Relaxed structures: Hf3S4Te2

In Hf3S4Te2, every Hf atom was replaced by Ti, Ge or Sn. Each began in the structure of Hf3S4Te2, and the atoms and the lattice relaxed within its symmetry.

Hf3S4Te2 (P3m1), relaxed in rev-vdW-DF2 (VASP):
{"group": "P3m1", "cell": {"a": 3.701, "c": 18.574}, "sites": [["Hf", "1b", "1/3", "2/3", 0.02], ["Hf", "1b", "1/3", "2/3", 0.3262], ["Hf", "1b", "1/3", "2/3", 0.6751], ["S", "1a", 0, 0, 0.2501], ["S", "1c", "2/3", "1/3", 0.092], ["S", "1c", "2/3", "1/3", 0.4028], ["S", "1c", "2/3", "1/3", 0.7477], ["Te", "1a", 0, 0, 0.5708], ["Te", "1a", 0, 0, 0.9155]]}

Ti3S4Te2 (P3m1), relaxed in rev-vdW-DF2 (VASP):
{"group": "P3m1", "cell": {"a": 3.497, "c": 18.199}, "sites": [["S", "1a", 0, 0, 0.249], ["S", "1c", "2/3", "1/3", 0.0927], ["S", "1c", "2/3", "1/3", 0.4013], ["S", "1c", "2/3", "1/3", 0.7462], ["Te", "1a", 0, 0, 0.5699], ["Te", "1a", 0, 0, 0.9173], ["Ti", "1b", "1/3", "2/3", 0.0231], ["Ti", "1b", "1/3", "2/3", 0.3249], ["Ti", "1b", "1/3", "2/3", 0.6755]]}

Ge3S4Te2 (P3m1), relaxed in r2SCAN+D3(BJ) (VASP):
{"group": "P3m1", "cell": {"a": 3.455, "c": 19.328}, "sites": [["Ge", "1b", "1/3", "2/3", 0.0286], ["Ge", "1b", "1/3", "2/3", 0.3249], ["Ge", "1b", "1/3", "2/3", 0.6767], ["S", "1a", 0, 0, 0.2542], ["S", "1c", "2/3", "1/3", 0.0969], ["S", "1c", "2/3", "1/3", 0.3962], ["S", "1c", "2/3", "1/3", 0.7457], ["Te", "1a", 0, 0, 0.563], ["Te", "1a", 0, 0, 0.9138]]}

Ge3S4Te2 (P3m1), relaxed in rev-vdW-DF2 (VASP):
{"group": "P3m1", "cell": {"a": 3.47, "c": 19.205}, "sites": [["Ge", "1b", "1/3", "2/3", 0.0309], ["Ge", "1b", "1/3", "2/3", 0.325], ["Ge", "1b", "1/3", "2/3", 0.6784], ["S", "1a", 0, 0, 0.2525], ["S", "1c", "2/3", "1/3", 0.101], ["S", "1c", "2/3", "1/3", 0.3985], ["S", "1c", "2/3", "1/3", 0.7495], ["Te", "1a", 0, 0, 0.5559], ["Te", "1a", 0, 0, 0.9083]]}

Sn3S4Te2 (P3m1), relaxed in r2SCAN+D3(BJ) (VASP):
{"group": "P3m1", "cell": {"a": 3.797, "c": 18.699}, "sites": [["S", "1a", 0, 0, 0.2493], ["S", "1c", "2/3", "1/3", 0.0949], ["S", "1c", "2/3", "1/3", 0.401], ["S", "1c", "2/3", "1/3", 0.749], ["Sn", "1b", "1/3", "2/3", 0.0185], ["Sn", "1b", "1/3", "2/3", 0.3247], ["Sn", "1b", "1/3", "2/3", 0.672], ["Te", "1a", 0, 0, 0.5723], ["Te", "1a", 0, 0, 0.9181]]}

Sn3S4Te2 (P3m1), relaxed in rev-vdW-DF2 (VASP):
{"group": "P3m1", "cell": {"a": 3.796, "c": 18.57}, "sites": [["S", "1a", 0, 0, 0.2465], ["S", "1c", "2/3", "1/3", 0.098], ["S", "1c", "2/3", "1/3", 0.4034], ["S", "1c", "2/3", "1/3", 0.7537], ["Sn", "1b", "1/3", "2/3", 0.0196], ["Sn", "1b", "1/3", "2/3", 0.3245], ["Sn", "1b", "1/3", "2/3", 0.6741], ["Te", "1a", 0, 0, 0.5678], ["Te", "1a", 0, 0, 0.9125]]}

Ti3S4Te2 (P3m1), held on the lattice of Hf3S4Te2, relaxed in r2SCAN+D3(BJ) (VASP):
{"group": "P3m1", "cell": {"a": 3.723, "c": 18.646}, "sites": [["S", "1a", 0, 0, 0.2565], ["S", "1c", "2/3", "1/3", 0.0848], ["S", "1c", "2/3", "1/3", 0.3937], ["S", "1c", "2/3", "1/3", 0.7373], ["Te", "1a", 0, 0, 0.5775], ["Te", "1a", 0, 0, 0.9255], ["Ti", "1b", "1/3", "2/3", 0.024], ["Ti", "1b", "1/3", "2/3", 0.3249], ["Ti", "1b", "1/3", "2/3", 0.6758]]}

Ti3S4Te2 (P3m1), held on the lattice of Hf3S4Te2, relaxed in rev-vdW-DF2 (VASP):
{"group": "P3m1", "cell": {"a": 3.701, "c": 18.569}, "sites": [["S", "1a", 0, 0, 0.2561], ["S", "1c", "2/3", "1/3", 0.0857], ["S", "1c", "2/3", "1/3", 0.3964], ["S", "1c", "2/3", "1/3", 0.7378], ["Te", "1a", 0, 0, 0.575], ["Te", "1a", 0, 0, 0.9235], ["Ti", "1b", "1/3", "2/3", 0.024], ["Ti", "1b", "1/3", "2/3", 0.3261], ["Ti", "1b", "1/3", "2/3", 0.6755]]}
